Relaxed structures: Ta2W2Mo3

Biaxial strain was applied to Ta2W2Mo3 in the (001) plane. Positive strain is tensile. Indices refer to the conventional cell of the ordered crystal (C2/m). The atoms and the rest of the lattice relaxed, so that the only stress is the imposed one.

Ta2W2Mo3 (C2/m), relaxed in PBEsol (VASP):
{"group": "C2/m", "cell": {"a": 18.19, "b": 4.486, "c": 2.763, "beta": 95.96}, "sites": [["Mo", "2b", 0, 0.5, 0], ["Mo", "4i", 0.2141, 0, 0.1327], ["Ta", "4i", 0.1425, 0.5, 0.4224], ["W", "4i", 0.0708, 0, 0.7202]]}

Ta2W2Mo3 (C2/m), -0.8% biaxial strain in the (001) plane, relaxed in r2SCAN (VASP):
{"group": "C2/m", "cell": {"a": 18.169, "b": 4.481, "c": 2.806, "beta": 95.97}, "sites": [["Mo", "2b", 0, 0.5, 0], ["Mo", "4i", 0.2141, 0, 0.1315], ["Ta", "4i", 0.1423, 0.5, 0.4219], ["W", "4i", 0.0708, 0, 0.7205]]}

Ta2W2Mo3 (C2/m), -0.8% biaxial strain in the (001) plane, relaxed in PBEsol (VASP):
{"group": "C2/m", "cell": {"a": 18.044, "b": 4.451, "c": 2.786, "beta": 95.91}, "sites": [["Mo", "2b", 0, 0.5, 0], ["Mo", "4i", 0.2141, 0, 0.1333], ["Ta", "4i", 0.1425, 0.5, 0.4226], ["W", "4i", 0.0709, 0, 0.7196]]}

Ta2W2Mo3 (C2/m), -1.6% biaxial strain in the (001) plane, relaxed in r2SCAN (VASP):
{"group": "C2/m", "cell": {"a": 18.023, "b": 4.445, "c": 2.836, "beta": 95.99}, "sites": [["Mo", "2b", 0, 0.5, 0], ["Mo", "4i", 0.2141, 0, 0.1321], ["Ta", "4i", 0.1424, 0.5, 0.4223], ["W", "4i", 0.0709, 0, 0.7201]]}

Ta2W2Mo3 (C2/m), -1.6% biaxial strain in the (001) plane, relaxed in PBEsol (VASP):
{"group": "C2/m", "cell": {"a": 17.899, "b": 4.415, "c": 2.813, "beta": 95.9}, "sites": [["Mo", "2b", 0, 0.5, 0], ["Mo", "4i", 0.2141, 0, 0.1339], ["Ta", "4i", 0.1426, 0.5, 0.423], ["W", "4i", 0.0709, 0, 0.7192]]}

Ta2W2Mo3 (C2/m), -2.4% biaxial strain in the (001) plane, relaxed in r2SCAN (VASP):
{"group": "C2/m", "cell": {"a": 17.876, "b": 4.409, "c": 2.866, "beta": 96.0}, "sites": [["Mo", "2b", 0, 0.5, 0], ["Mo", "4i", 0.2141, 0, 0.1327], ["Ta", "4i", 0.1425, 0.5, 0.4228], ["W", "4i", 0.0709, 0, 0.72]]}

Ta2W2Mo3 (C2/m), -2.4% biaxial strain in the (001) plane, relaxed in PBEsol (VASP):
{"group": "C2/m", "cell": {"a": 17.753, "b": 4.379, "c": 2.842, "beta": 95.9}, "sites": [["Mo", "2b", 0, 0.5, 0], ["Mo", "4i", 0.2142, 0, 0.1343], ["Ta", "4i", 0.1427, 0.5, 0.4233], ["W", "4i", 0.0709, 0, 0.7191]]}

Ta2W2Mo3 (C2/m), -2.4% biaxial strain in the (001) plane, other dimensions held, relaxed in r2SCAN (VASP):
{"group": "C2/m", "cell": {"a": 17.876, "b": 4.409, "c": 2.78, "beta": 95.85}, "sites": [["Mo", "2b", 0, 0.5, 0], ["Mo", "4i", 0.2142, 0, 0.1329], ["Ta", "4i", 0.1425, 0.5, 0.4222], ["W", "4i", 0.0709, 0, 0.72]]}

Ta2W2Mo3 (C2/m), -2.4% biaxial strain in the (001) plane, other dimensions held, relaxed in PBEsol (VASP):
{"group": "C2/m", "cell": {"a": 17.753, "b": 4.379, "c": 2.762, "beta": 95.82}, "sites": [["Mo", "2b", 0, 0.5, 0], ["Mo", "4i", 0.2142, 0, 0.1347], ["Ta", "4i", 0.1427, 0.5, 0.4229], ["W", "4i", 0.0709, 0, 0.7191]]}
